Tetragonal RhCoIr from first principles

RhCoIr was derived from RhCoCu (I4mm; itself made from Co by substitution) by replacing Cu by Ir.

How was it computed?
We optimised the atoms and lattice with plane-wave PBE in VASP, keeping the symmetry. For comparison we relaxed it with the machine-learned potential SevenNet-l3i5.

Computing times, on virtual CPUs of a shared server
Method | k-points | One run
PBE (VASP) | 14×14×14 | 3.8 min on 1 CPU
LAK (VASP) | 14×14×14 | 14 min on 2 CPUs
SevenNet-l3i5 | n/a | under 1 s on 1 CPU
One run is the wall time to compute the 3-atom cell from scratch, at fixed geometry with those k-points, plus any analysis of its bands, orbitals and charges, which differs between methods.

The plasma energy is the unscreened one, from the bands' slopes on the Fermi surface, which was sampled on a fine grid of its own, and not on the k-mesh. It is not the plasmon's energy, which is shifted by transitions between bands. Among metals that have been measured, Drude fits to optical data mostly come within 10% of such values for simple and noble metals. They are up to about 40% lower for transition metals and their compounds, and lower still for strongly correlated ones. The mean over directions is a root mean square. Spin-orbit coupling can matter with Ir: in tests on metals with 5d elements, it lowered the plasma energy by 5% typically and 17% at most. Bulk RhCoIr was computed with parallel spins. At its relaxed geometry under PBE, the lower of two antiparallel starts ends about 20 meV per magnetic atom lower, so the moment, gap and stability given are not the ground state's.

Where are the atoms?
data_RhCoIr
_symmetry_space_group_name_H-M 'I4mm'
_symmetry_Int_Tables_number 107
_cell_length_a 2.685
_cell_length_b 2.685
_cell_length_c 10.974
_cell_angle_alpha 90
_cell_angle_beta 90
_cell_angle_gamma 90
loop_
_atom_site_label
_atom_site_fract_x
_atom_site_fract_y
_atom_site_fract_z
Co1 0 0 0.3348
Ir1 0 0 0.9941
Rh1 0 0 0.6711

What is known of its stability?
At 0 K, SevenNet-l3i5 finds a vibration that is very soft or unstable. In PBE it is unstable against its elements.

What does the calculation predict?
Formation energy (eV/atom): PBE gives 0.039, SevenNet-l3i5 gives 0.010
Spin moment per atom (μB): PBE gives 0.51
Volume per atom (Å³): PBE gives 13.19, SevenNet-l3i5 gives 13.32
Drude plasma energy (mean over directions), in eV: PBE gives 6.97

It has no band gap in PBE, and the states at the Fermi level are mainly Co d, Rh d and Ir d. LAK in the program VASP disagrees on the spin moment per atom, giving 1.40 μB.